Relaxed structures from a DFT study of Li on Ge's site in GeSe (Pnma)

They can include metastable forms and reference structures, such as a clean host or a free molecule. Learned potentials proposed many of the starting structures, and made any amorphous part.

A periodic cell (Ge23LiSe24, charge -1), relaxed in r2SCAN+rVV10:
48
Lattice="0 -3.7969 -9.0978 0 -11.3908 0 -10.9665 0 -4.5489" pbc="T T T"
Ge -9.61 -10.43 -13.066
Ge -9.657 -6.619 -13.061
Li -9.558 -14.199 -13.02
Se -9.35 -12.258 -11.411
Se -9.242 -8.517 -11.415
Se -9.398 -4.767 -11.421
Ge -6.917 -12.277 -10.879
Ge -6.938 -4.702 -10.918
Ge -6.759 -8.489 -10.819
Ge -1.372 -12.375 -9.618
Ge -1.321 -8.555 -9.588
Ge -1.351 -4.734 -9.636
Se -7.072 -6.58 -9.163
Se -7.169 -2.819 -9.211
Se -7.105 -10.387 -9.133
Se -3.825 -12.383 -9.018
Se -3.805 -8.585 -9.018
Se -3.797 -4.793 -9.041
Ge -9.576 -10.422 -8.618
Ge -9.548 -6.641 -8.645
Ge -9.611 -2.818 -8.606
Ge -4.172 -6.696 -7.352
Ge -4.178 -10.492 -7.341
Ge -4.155 -2.91 -7.34
Se -9.253 -12.314 -6.926
Se -9.282 -8.526 -6.903
Se -9.289 -4.737 -6.945
Se -1.673 -6.675 -6.751
Se -1.658 -2.861 -6.756
Se -1.69 -10.451 -6.731
Ge -6.769 -12.272 -6.278
Ge -6.798 -8.527 -6.288
Ge -6.849 -4.693 -6.263
Ge -1.315 -12.353 -5.075
Ge -1.251 -4.761 -5.105
Ge -1.34 -8.556 -5.043
Se -7.168 -10.404 -4.685
Se -7.151 -6.608 -4.598
Se -7.19 -2.795 -4.6
Se -3.809 -12.409 -4.525
Se -3.819 -8.567 -4.504
Se -3.751 -4.788 -4.488
Ge -4.263 -10.505 -2.876
Ge -4.166 -6.68 -2.82
Ge -4.144 -2.91 -2.826
Se -1.76 -10.455 -2.226
Se -1.686 -6.675 -2.164
Se -1.661 -2.856 -2.176

A periodic cell (Ge23LiSe24, charge -1), relaxed in r2SCAN+rVV10:
48
Lattice="0 -3.7969 -9.0978 0 -11.3908 0 -10.9665 0 -4.5489" pbc="T T T"
Ge -9.618 -10.412 -13.06
Ge -9.646 -6.591 -13.062
Li -9.794 -14.193 -12.943
Se -9.361 -12.238 -11.405
Se -9.266 -8.5 -11.42
Se -9.387 -4.765 -11.404
Ge -6.925 -12.255 -10.881
Ge -6.929 -4.699 -10.892
Ge -6.786 -8.473 -10.804
Ge -1.347 -12.387 -9.646
Ge -1.307 -8.575 -9.575
Se -7.176 -2.793 -9.21
Se -7.128 -10.373 -9.122
Se -7.101 -6.585 -9.13
Se -3.792 -12.398 -9.008
Se -3.797 -8.593 -9.014
Se -3.776 -4.799 -9.031
Ge -9.607 -10.404 -8.616
Ge -9.59 -6.623 -8.633
Ge -9.618 -2.816 -8.606
Ge -4.175 -10.505 -7.339
Ge -4.149 -6.704 -7.344
Ge -4.129 -2.924 -7.333
Se -9.294 -12.314 -6.93
Se -9.325 -8.507 -6.891
Se -9.312 -4.723 -6.928
Se -1.628 -2.866 -6.752
Se -1.686 -10.47 -6.717
Se -1.659 -6.685 -6.737
Ge -6.828 -12.232 -6.252
Ge -6.856 -8.542 -6.252
Ge -6.86 -4.678 -6.281
Ge -1.313 -12.359 -5.056
Ge -1.247 -4.775 -5.092
Ge -1.354 -8.57 -5.032
Se -7.342 -10.402 -4.649
Se -7.169 -6.578 -4.603
Se -7.192 -2.789 -4.605
Se -3.816 -12.417 -4.526
Se -3.846 -8.587 -4.519
Se -3.753 -4.799 -4.48
Ge -4.267 -10.517 -2.867
Ge -4.189 -6.703 -2.828
Ge -4.15 -2.915 -2.822
Se -1.76 -10.469 -2.241
Se -1.69 -6.674 -2.173
Se -1.662 -2.876 -2.166
Ge -1.331 -0.944 -0.554

A periodic cell (Ge23LiSe24, charge -1), relaxed in r2SCAN+rVV10 with forces of up to 0.12 eV/Å left:
48
Lattice="0 -3.7969 -9.0978 0 -11.3908 0 -10.9665 0 -4.5489" pbc="T T T"
Ge -9.633 -10.446 -13.084
Ge -9.672 -6.627 -13.08
Li -9.621 -14.189 -13.03
Se -9.403 -4.765 -11.46
Se -9.346 -12.276 -11.44
Se -9.263 -8.538 -11.441
Ge -6.911 -12.281 -10.887
Ge -6.95 -4.723 -10.909
Ge -6.778 -8.483 -10.824
Ge -1.339 -8.591 -9.632
Se -7.112 -6.595 -9.156
Se -7.19 -2.822 -9.224
Se -7.137 -10.387 -9.144
Se -3.81 -4.831 -9.056
Se -3.829 -12.416 -9.031
Se -3.816 -8.621 -9.04
Ge -9.606 -6.647 -8.665
Ge -9.622 -10.417 -8.648
Ge -9.642 -2.828 -8.638
Ge -4.171 -10.527 -7.356
Ge -4.162 -6.735 -7.364
Ge -4.151 -2.951 -7.358
Se -9.343 -4.747 -6.966
Se -9.33 -12.313 -6.948
Se -9.34 -8.524 -6.922
Se -1.671 -6.709 -6.764
Se -1.654 -2.896 -6.782
Se -1.687 -10.494 -6.749
Ge -6.847 -12.248 -6.331
Ge -6.852 -8.541 -6.317
Ge -6.89 -4.681 -6.313
Ge -1.359 -12.391 -5.078
Ge -1.375 -8.596 -5.053
Ge -1.28 -4.795 -5.118
Se -7.217 -10.402 -4.692
Se -7.185 -6.596 -4.65
Se -7.225 -2.777 -4.655
Se -3.86 -12.443 -4.579
Se -3.871 -8.601 -4.559
Se -3.788 -4.826 -4.531
Ge -4.347 -10.536 -2.931
Ge -4.229 -6.722 -2.869
Ge -4.198 -2.94 -2.875
Se -1.817 -10.497 -2.28
Se -1.736 -6.701 -2.211
Se -1.707 -2.902 -2.227
Ge -1.395 -8.625 -0.587
Ge -1.373 -0.969 -0.601

A periodic cell (Ge47LiSe48, charge -1), relaxed in r2SCAN+rVV10:
96
Lattice="-10.9665 0 9.0978 10.9665 0 9.0978 0 11.3908 9.0978" pbc="T T T"
Se -1.63 0.95 2.293
Ge -1.346 2.851 3.989
Se 3.818 0.972 4.461
Ge 1.337 0.969 5.025
Ge 1.344 4.791 5.039
Ge -4.158 0.943 6.269
Se 1.591 2.87 6.738
Se -1.643 4.755 6.848
Se 1.597 6.684 6.788
Se -1.654 0.952 6.854
Ge 4.081 2.878 7.316
Ge -1.372 2.853 8.55
Ge -1.366 6.648 8.553
Se -7.096 0.972 9.045
Se 3.832 0.968 9.017
Se 3.83 4.766 9.033
Se 7.092 2.844 9.132
Se -3.871 2.858 9.104
Se -3.876 6.645 9.119
Ge 1.338 0.965 9.604
Ge 1.335 4.758 9.618
Ge 1.324 8.582 9.682
Li -9.542 0.981 9.757
Ge -4.221 0.945 10.779
Ge 6.835 0.945 10.844
Ge -4.171 4.743 10.817
Ge 6.807 4.747 10.828
Ge -4.159 8.533 10.826
Se 1.607 2.852 11.313
Se 1.598 6.621 11.335
Se -1.682 0.952 11.381
Se -9.438 2.926 11.374
Se -1.659 4.74 11.388
Se -1.655 8.537 11.393
Se 1.526 10.409 11.367
Ge 3.986 10.44 11.847
Ge -6.981 2.901 11.854
Ge 4.107 2.868 11.898
Ge 4.091 6.647 11.908
Ge -6.872 6.694 11.917
Ge -1.385 2.834 13.086
Ge -1.372 6.635 13.089
Ge -1.343 10.437 13.089
Se 3.844 0.97 13.599
Se 3.83 4.744 13.61
Se -7.121 4.797 13.619
Se 3.846 8.541 13.61
Se -7.139 8.59 13.615
Se -3.889 2.846 13.658
Se 7.104 2.848 13.672
Se -3.873 6.634 13.677
Se 7.089 6.647 13.671
Se -3.861 10.437 13.669
Ge 1.345 8.541 14.131
Ge 1.347 0.966 14.199
Ge 1.326 4.729 14.203
Ge -4.185 0.942 15.346
Ge -4.157 4.732 15.372
Ge 6.814 4.742 15.376
Ge -4.153 8.54 15.375
Ge 6.807 8.547 15.365
Se 1.591 10.455 15.835
Se -1.684 0.947 15.927
Se 1.636 2.835 15.911
Se -1.646 4.735 15.95
Se 1.595 6.644 15.878
Se -1.645 8.536 15.95
Se 9.318 8.555 15.946
Ge 4.081 10.458 16.409
Ge 4.161 2.833 16.494
Ge 4.083 6.633 16.451
Ge -6.88 6.704 16.457
Ge -6.799 10.503 16.496
Ge -1.389 2.844 17.637
Ge 9.575 10.44 17.639
Ge -1.368 6.642 17.656
Ge -1.373 10.44 17.65
Se 3.834 8.566 18.128
Se 3.839 4.758 18.18
Se -3.879 6.637 18.216
Se -7.131 8.577 18.184
Se -3.872 10.429 18.201
Se 7.087 10.44 18.23
Ge 1.341 8.566 18.716
Ge 1.329 4.75 18.78
Ge -4.173 8.538 19.91
Se 1.601 6.705 20.433
Se 1.606 10.468 20.412
Se -1.658 4.756 20.492
Se -1.661 8.549 20.483
Ge 4.104 10.467 20.995
Ge -1.377 6.657 22.188
Ge -1.386 10.455 22.18
Se -3.89 10.437 22.751
Ge 1.322 8.596 23.306
Se 1.642 10.49 25.012

A periodic cell (Ge23LiSe24, charge -1), relaxed in HSE06:
48
Lattice="0 -3.7969 -9.0978 0 -11.3908 0 -10.9665 0 -4.5489" pbc="T T T"
Ge -9.601 -10.424 -13.064
Ge -9.644 -6.61 -13.055
Li -9.55 -14.194 -12.991
Se -9.353 -12.244 -11.405
Se -9.252 -8.513 -11.413
Se -9.397 -4.765 -11.409
Ge -6.93 -12.267 -10.874
Ge -6.946 -4.709 -10.903
Ge -6.786 -8.485 -10.808
Ge -1.375 -12.38 -9.635
Ge -1.325 -8.563 -9.593
Ge -1.353 -4.747 -9.649
Se -7.075 -6.58 -9.15
Se -7.177 -2.813 -9.214
Se -7.109 -10.386 -9.127
Se -3.818 -12.382 -9.022
Se -3.805 -8.591 -9.026
Se -3.791 -4.798 -9.045
Ge -9.574 -10.409 -8.608
Ge -9.548 -6.63 -8.631
Ge -9.611 -2.809 -8.602
Ge -4.158 -6.7 -7.36
Ge -4.139 -2.914 -7.353
Ge -4.168 -10.495 -7.349
Se -9.246 -12.306 -6.928
Se -9.281 -8.516 -6.901
Se -9.287 -4.723 -6.941
Se -1.672 -6.681 -6.753
Se -1.66 -2.868 -6.756
Se -1.69 -10.459 -6.739
Ge -6.778 -12.266 -6.279
Ge -6.805 -8.527 -6.276
Ge -6.852 -4.687 -6.256
Ge -1.32 -12.358 -5.079
Ge -1.344 -8.565 -5.053
Ge -1.261 -4.769 -5.106
Se -7.175 -10.409 -4.678
Se -7.147 -6.605 -4.598
Se -7.187 -2.786 -4.598
Se -3.81 -12.413 -4.53
Se -3.82 -8.571 -4.514
Se -3.747 -4.793 -4.491
Ge -4.249 -10.507 -2.885
Ge -4.159 -6.69 -2.827
Ge -4.135 -2.91 -2.829
Se -1.76 -10.464 -2.232
Se -1.69 -6.676 -2.171
Se -1.66 -2.869 -2.184

A periodic cell (Ge23LiSe24, net moment 1 μB), relaxed in HSE06:
48
Lattice="0 -3.7969 -9.0978 0 -11.3908 0 -10.9665 0 -4.5489" pbc="T T T"
Li -9.593 -14.184 -12.976
Ge -9.616 -10.427 -13.038
Ge -9.678 -6.618 -13.03
Se -9.286 -12.249 -11.387
Se -9.208 -8.512 -11.399
Se -9.355 -4.77 -11.401
Ge -6.857 -12.254 -10.879
Ge -6.896 -4.685 -10.922
Ge -6.731 -8.47 -10.835
Ge -1.372 -12.389 -9.638
Ge -1.328 -8.572 -9.609
Ge -1.364 -4.751 -9.649
Se -7.074 -10.365 -9.152
Se -7.052 -6.558 -9.185
Se -7.15 -2.795 -9.227
Se -3.811 -12.398 -9
Se -3.795 -8.601 -9.002
Se -3.797 -4.811 -9.016
Ge -9.515 -6.618 -8.671
Ge -9.534 -10.399 -8.649
Ge -9.582 -2.804 -8.622
Ge -4.176 -10.512 -7.339
Ge -4.167 -6.719 -7.344
Ge -4.151 -2.927 -7.329
Se -9.224 -12.292 -6.972
Se -9.239 -8.497 -6.957
Se -9.26 -4.721 -6.975
Se -1.668 -2.859 -6.752
Se -1.702 -10.454 -6.724
Se -1.676 -6.68 -6.741
Ge -6.768 -12.261 -6.265
Ge -6.776 -8.525 -6.266
Ge -6.833 -4.682 -6.262
Ge -1.321 -12.352 -5.073
Ge -1.237 -4.757 -5.111
Ge -1.345 -8.561 -5.042
Se -7.212 -10.404 -4.688
Se -7.168 -6.599 -4.615
Se -7.219 -2.789 -4.622
Se -3.805 -12.413 -4.525
Se -3.819 -8.581 -4.507
Se -3.725 -4.795 -4.498
Ge -4.264 -10.515 -2.878
Ge -4.186 -6.687 -2.844
Ge -4.153 -2.921 -2.847
Se -1.779 -10.471 -2.227
Se -1.723 -6.689 -2.173
Se -1.691 -2.868 -2.184

A periodic cell (Ge23LiSe24, charge -1), relaxed in DD-RSH-CAM:
48
Lattice="0 -3.7969 -9.0978 0 -11.3908 0 -10.9665 0 -4.5489" pbc="T T T"
Ge -9.605 -10.437 -13.054
Ge -9.654 -6.603 -13.05
Li -9.566 -14.192 -13.01
Se -9.352 -12.266 -11.395
Se -9.257 -8.514 -11.414
Se -9.403 -4.748 -11.409
Ge -6.914 -12.26 -10.883
Ge -6.941 -4.711 -10.903
Ge -6.773 -8.489 -10.817
Ge -1.347 -4.749 -9.65
Ge -1.373 -12.37 -9.64
Ge -1.312 -8.562 -9.581
Se -7.066 -6.588 -9.15
Se -7.18 -2.805 -9.223
Se -7.104 -10.387 -9.125
Se -3.817 -12.387 -9.011
Se -3.809 -8.586 -9.032
Se -3.792 -4.799 -9.044
Ge -9.581 -10.41 -8.61
Ge -9.553 -6.628 -8.639
Ge -9.617 -2.816 -8.595
Ge -4.167 -6.701 -7.356
Ge -4.179 -10.491 -7.348
Ge -4.155 -2.92 -7.343
Se -9.248 -12.307 -6.924
Se -9.283 -8.511 -6.899
Se -9.292 -4.732 -6.928
Se -1.668 -6.678 -6.753
Se -1.66 -2.86 -6.766
Se -1.691 -10.464 -6.738
Ge -6.766 -12.268 -6.283
Ge -6.798 -8.53 -6.277
Ge -6.84 -4.683 -6.265
Ge -1.308 -12.361 -5.073
Ge -1.336 -8.566 -5.051
Ge -1.247 -4.761 -5.113
Se -7.179 -10.414 -4.674
Se -7.148 -6.6 -4.607
Se -7.189 -2.786 -4.598
Se -3.812 -12.403 -4.535
Se -3.821 -8.572 -4.515
Se -3.738 -4.8 -4.481
Ge -4.263 -10.505 -2.876
Ge -4.171 -6.697 -2.819
Ge -4.143 -2.906 -2.83
Se -1.757 -10.462 -2.233
Se -1.686 -6.66 -2.179
Se -1.658 -2.878 -2.184

A periodic cell (Ge23LiSe24, net moment 1 μB), relaxed in DD-RSH-CAM:
48
Lattice="0 -3.7969 -9.0978 0 -11.3908 0 -10.9665 0 -4.5489" pbc="T T T"
Li -9.602 -14.184 -12.982
Ge -9.626 -10.431 -13.039
Ge -9.69 -6.615 -13.03
Se -9.286 -12.256 -11.385
Se -9.21 -8.513 -11.4
Se -9.357 -4.764 -11.399
Ge -6.849 -12.254 -10.878
Ge -6.889 -4.683 -10.924
Ge -6.722 -8.469 -10.837
Ge -1.364 -12.387 -9.637
Ge -1.316 -8.571 -9.605
Ge -1.353 -4.75 -9.648
Se -7.05 -6.556 -9.183
Se -7.149 -2.796 -9.223
Se -7.073 -10.364 -9.148
Se -3.81 -12.4 -9.002
Se -3.794 -8.603 -9.005
Se -3.795 -4.813 -9.018
Ge -9.543 -10.4 -8.653
Ge -9.522 -6.62 -8.674
Ge -9.59 -2.804 -8.623
Ge -4.185 -10.514 -7.338
Ge -4.177 -6.722 -7.343
Ge -4.16 -2.929 -7.326
Se -9.224 -12.291 -6.968
Se -9.241 -8.5 -6.952
Se -9.261 -4.723 -6.974
Se -1.666 -2.857 -6.756
Se -1.702 -10.454 -6.725
Se -1.676 -6.679 -6.743
Ge -6.759 -12.26 -6.266
Ge -6.769 -8.523 -6.266
Ge -6.825 -4.68 -6.264
Ge -1.309 -12.352 -5.071
Ge -1.225 -4.755 -5.112
Ge -1.334 -8.56 -5.039
Se -7.214 -10.403 -4.685
Se -7.168 -6.597 -4.61
Se -7.221 -2.788 -4.618
Se -3.804 -12.412 -4.53
Se -3.819 -8.582 -4.51
Se -3.723 -4.797 -4.5
Ge -4.276 -10.515 -2.878
Ge -4.197 -6.689 -2.842
Ge -4.162 -2.921 -2.847
Se -1.78 -10.471 -2.23
Se -1.724 -6.687 -2.174
Se -1.689 -2.869 -2.186
